Relaxed structures: BaAg3Sn

Films of BaAg3Sn with (100) faces were cut to different thicknesses. Each has the bulk's composition, and bare surfaces. The in-plane lattice was held at the bulk's, and all atoms relaxed.

BaAg3Sn (I4mm), relaxed in PBEsol:
{"group": "I4mm", "cell": {"a": 4.953, "c": 10.23}, "sites": [["Ag", "2a", 0, 0, 0.6319], ["Ag", "4b", 0, 0.5, 0.2539], ["Ba", "2a", 0, 0, 0.0005], ["Sn", "2a", 0, 0, 0.3656]]}

The (100) surface of BaAg3Sn (I4mm), 5.0 Å film, relaxed in r2SCAN:
10
Lattice="5.0168 0 0 0 10.3828 0 0 0 15.4763" pbc="T T F"
Ag 0 2.334 6.387
Ag 0 7.905 6.443
Sn 2.508 1.422 6.596
Ba 2.508 5.177 6.668
Ag 2.508 9.059 6.734
Ag 0 3.867 8.743
Ba 0 10.368 8.808
Sn 0 6.613 8.88
Ag 2.508 2.714 9.034
Ag 2.508 7.525 9.09

The (100) surface of BaAg3Sn (I4mm), 5.0 Å film, relaxed in PBEsol:
10
Lattice="4.9529 0 0 0 10.2304 0 0 0 15.4763" pbc="T T F"
Sn 2.476 1.381 6.404
Ag 0 2.357 6.43
Ag 0 7.729 6.625
Ba 2.476 5.115 6.726
Ag 2.476 8.934 6.727
Ba 0 0 8.75
Ag 0 3.818 8.75
Ag 2.476 2.614 8.852
Ag 2.476 7.473 9.046
Sn 0 6.497 9.072

The (100) surface of BaAg3Sn (I4mm), 7.4 Å film, relaxed in r2SCAN:
15
Lattice="5.0168 0 0 0 10.3828 0 0 0 17.9526" pbc="T T F"
Sn 2.508 1.516 6.318
Ag 0 2.465 6.567
Ba 2.508 5.184 6.564
Ag 0 7.859 6.576
Ag 2.508 9.136 6.563
Ag 2.508 2.423 8.976
Ag 0 3.746 8.976
Sn 0 6.453 8.976
Ag 2.508 7.643 8.976
Ba 0 10.295 8.976
Ag 0 2.465 11.386
Ba 2.508 5.184 11.389
Ag 0 7.859 11.376
Ag 2.508 9.136 11.389
Sn 2.508 1.516 11.635

The (100) surface of BaAg3Sn (I4mm), 7.4 Å film, relaxed in PBEsol:
15
Lattice="4.9529 0 0 0 10.2304 0 0 0 17.9526" pbc="T T F"
Sn 2.476 1.478 6.332
Ag 0 2.448 6.575
Ba 2.476 5.104 6.615
Ag 0 7.759 6.636
Ag 2.476 8.994 6.601
Ag 2.476 2.389 8.976
Ag 0 3.672 8.976
Sn 0 6.341 8.976
Ag 2.476 7.542 8.976
Ba 0 10.154 8.976
Ba 2.476 5.104 11.338
Ag 0 7.759 11.316
Ag 0 2.448 11.378
Ag 2.476 8.994 11.351
Sn 2.476 1.478 11.62

The (100) surface of BaAg3Sn (I4mm), 9.9 Å film, relaxed in r2SCAN:
20
Lattice="5.0168 0 0 0 10.3828 0 0 0 20.4288" pbc="T T F"
Sn 2.508 1.62 6.066
Ag 2.508 9.3 6.48
Ba 2.508 5.137 6.606
Ag 0 2.49 6.692
Ag 0 7.935 6.814
Ag 2.508 2.402 8.748
Ag 2.508 7.671 8.697
Ba 0 10.336 9.014
Sn 0 6.428 9.123
Ag 0 3.667 9.163
Sn 2.508 1.236 11.306
Ag 2.508 8.859 11.266
Ba 2.508 5.144 11.415
Ag 0 2.48 11.732
Ag 0 7.593 11.68
Ag 2.508 2.744 13.615
Ag 2.508 7.681 13.737
Ba 0 10.328 13.823
Ag 0 4.109 13.948
Sn 0 6.811 14.363

The (100) surface of BaAg3Sn (I4mm), 9.9 Å film, relaxed in PBEsol:
20
Lattice="4.9529 0 0 0 10.2304 0 0 0 20.4288" pbc="T T F"
Sn 2.476 1.57 6.004
Ag 2.476 9.146 6.492
Ag 0 2.465 6.738
Ba 2.476 5.061 6.66
Ag 0 7.798 6.903
Ag 2.476 2.384 8.657
Ag 2.476 7.556 8.691
Ba 0 10.182 9.011
Ag 0 3.621 9.196
Sn 0 6.366 9.242
Sn 2.476 1.25 11.186
Ag 2.476 8.736 11.233
Ba 2.476 5.067 11.418
Ag 0 2.441 11.738
Ag 0 7.5 11.772
Ag 2.476 2.683 13.526
Ag 2.476 7.58 13.691
Ba 0 10.176 13.769
Ag 0 4.031 13.937
Sn 0 6.685 14.425
